Relaxed structures: C10H6Cl2AuI4N2

In C10H6Cl2AuI4N2, every Cl atom was replaced by F or Br. Each began in the structure of C10H6Cl2AuI4N2, and the atoms and the lattice relaxed within its symmetry.

C10H6F2AuI4N2 (P-1), relaxed in rVV10:
{"group": "P-1", "cell": {"a": 6.334, "b": 8.613, "c": 8.802, "alpha": 111.07, "beta": 105.82, "gamma": 94.76}, "sites": [["Au", "1d", 0.5, 0, 0], ["C", "2i", 0.2605, 0.3885, 0.8292], ["C", "2i", 0.2977, 0.2754, 0.9097], ["C", "2i", 0.3725, 0.3919, 0.714], ["C", "2i", 0.4453, 0.8253, 0.2311], ["C", "2i", 0.4787, 0.7177, 0.3176], ["F", "2i", 0.2017, 0.7994, 0.7932], ["H", "2i", 0.1434, 0.4722, 0.8551], ["H", "2i", 0.3314, 0.9127, 0.2497], ["H", "2i", 0.3418, 0.4786, 0.6493], ["I", "2i", 0.1096, 0.2517, 0.0699], ["I", "2i", 0.3194, 0.7363, 0.5052], ["N", "2i", 0.4437, 0.1718, 0.8799]]}

C10H6F2AuI4N2 (P-1), relaxed in HSE06+D3(BJ):
{"group": "P-1", "cell": {"a": 6.356, "b": 8.529, "c": 8.702, "alpha": 111.44, "beta": 104.81, "gamma": 94.46}, "sites": [["Au", "1d", 0.5, 0, 0], ["C", "2i", 0.2637, 0.3888, 0.8314], ["C", "2i", 0.2988, 0.2748, 0.9108], ["C", "2i", 0.3776, 0.3927, 0.7169], ["C", "2i", 0.4428, 0.8246, 0.2283], ["C", "2i", 0.474, 0.7173, 0.3153], ["F", "2i", 0.2119, 0.8094, 0.8043], ["H", "2i", 0.1466, 0.4727, 0.8576], ["H", "2i", 0.3281, 0.9118, 0.2468], ["H", "2i", 0.349, 0.48, 0.6528], ["I", "2i", 0.1094, 0.2502, 0.0674], ["I", "2i", 0.3164, 0.7371, 0.5024], ["N", "2i", 0.4448, 0.1722, 0.8815]]}

C10H6Br2AuI4N2 (P-1), relaxed in rVV10:
{"group": "P-1", "cell": {"a": 6.745, "b": 8.644, "c": 8.71, "alpha": 68.7, "beta": 72.61, "gamma": 88.89}, "sites": [["Au", "1d", 0.5, 0, 0], ["Br", "2i", 0.3831, 0.2167, 0.7245], ["C", "2i", 0.2025, 0.2797, 0.3139], ["C", "2i", 0.2497, 0.1716, 0.2255], ["C", "2i", 0.3607, 0.3932, 0.2956], ["C", "2i", 0.3983, 0.7205, 0.8924], ["C", "2i", 0.4375, 0.6064, 0.8101], ["H", "2i", 0.1323, 0.0821, 0.2336], ["H", "2i", 0.3122, 0.5184, 0.8271], ["H", "2i", 0.33, 0.4812, 0.3611], ["I", "2i", 0.0924, 0.734, 0.0475], ["I", "2i", 0.11, 0.7349, 0.529], ["N", "2i", 0.4468, 0.1719, 0.1248]]}

C10H6Br2AuI4N2 (P-1), relaxed in HSE06+D3(BJ):
{"group": "P-1", "cell": {"a": 6.694, "b": 8.573, "c": 8.7, "alpha": 68.64, "beta": 72.47, "gamma": 88.55}, "sites": [["Au", "1d", 0.5, 0, 0], ["Br", "2i", 0.3896, 0.2141, 0.7328], ["C", "2i", 0.2047, 0.2784, 0.3127], ["C", "2i", 0.2525, 0.1712, 0.2235], ["C", "2i", 0.3635, 0.391, 0.2942], ["C", "2i", 0.3971, 0.7226, 0.8941], ["C", "2i", 0.4355, 0.6089, 0.8117], ["H", "2i", 0.1344, 0.0826, 0.2315], ["H", "2i", 0.3098, 0.5215, 0.8289], ["H", "2i", 0.3333, 0.4785, 0.3602], ["I", "2i", 0.0956, 0.7363, 0.0471], ["I", "2i", 0.1033, 0.7353, 0.5311], ["N", "2i", 0.4481, 0.1712, 0.1233]]}
